Relaxed structures: Fe5Ir

Hydrostatic pressure was applied to Fe5Ir. The atoms and the lattice relaxed at each pressure.

Fe5Ir (Cmmm), spin-polarized, relaxed in PBEsol (VASP):
{"group": "Cmmm", "cell": {"a": 4.041, "b": 8.639, "c": 4.042}, "sites": [["Fe", "2a", 0, 0, 0], ["Fe", "4i", 0, 0.3293, 0], ["Fe", "4j", 0, 0.1705, 0.5], ["Ir", "2c", 0, 0.5, 0.5]]}

Fe5Ir (Cmmm), at 2.5 GPa, spin-polarized, relaxed in PBEsol (VASP):
{"group": "Cmmm", "cell": {"a": 4.025, "b": 8.611, "c": 4.024}, "sites": [["Fe", "2a", 0, 0, 0], ["Fe", "4i", 0, 0.3291, 0], ["Fe", "4j", 0, 0.1707, 0.5], ["Ir", "2c", 0, 0.5, 0.5]]}

Fe5Ir (Cmmm), at 2.5 GPa, spin-polarized, relaxed in r2SCAN (VASP):
{"group": "Cmmm", "cell": {"a": 4.104, "b": 8.718, "c": 4.093}, "sites": [["Fe", "2a", 0, 0, 0], ["Fe", "4i", 0, 0.3297, 0], ["Fe", "4j", 0, 0.1681, 0.5], ["Ir", "2c", 0, 0.5, 0.5]]}

Fe5Ir (Cmmm), at 5 GPa, spin-polarized, relaxed in PBEsol (VASP):
{"group": "Cmmm", "cell": {"a": 4.01, "b": 8.583, "c": 4.007}, "sites": [["Fe", "2a", 0, 0, 0], ["Fe", "4i", 0, 0.3289, 0], ["Fe", "4j", 0, 0.1709, 0.5], ["Ir", "2c", 0, 0.5, 0.5]]}

Fe5Ir (Cmmm), at 5 GPa, spin-polarized, relaxed in r2SCAN (VASP):
{"group": "Cmmm", "cell": {"a": 4.087, "b": 8.684, "c": 4.08}, "sites": [["Fe", "2a", 0, 0, 0], ["Fe", "4i", 0, 0.3297, 0], ["Fe", "4j", 0, 0.1683, 0.5], ["Ir", "2c", 0, 0.5, 0.5]]}

Fe5Ir (Cmmm), at 7.5 GPa, spin-polarized, relaxed in PBEsol (VASP):
{"group": "Cmmm", "cell": {"a": 3.996, "b": 8.557, "c": 3.99}, "sites": [["Fe", "2a", 0, 0, 0], ["Fe", "4i", 0, 0.3286, 0], ["Fe", "4j", 0, 0.1711, 0.5], ["Ir", "2c", 0, 0.5, 0.5]]}

Fe5Ir (Cmmm), at 7.5 GPa, spin-polarized, relaxed in r2SCAN (VASP):
{"group": "Cmmm", "cell": {"a": 4.07, "b": 8.653, "c": 4.068}, "sites": [["Fe", "2a", 0, 0, 0], ["Fe", "4i", 0, 0.3296, 0], ["Fe", "4j", 0, 0.1686, 0.5], ["Ir", "2c", 0, 0.5, 0.5]]}
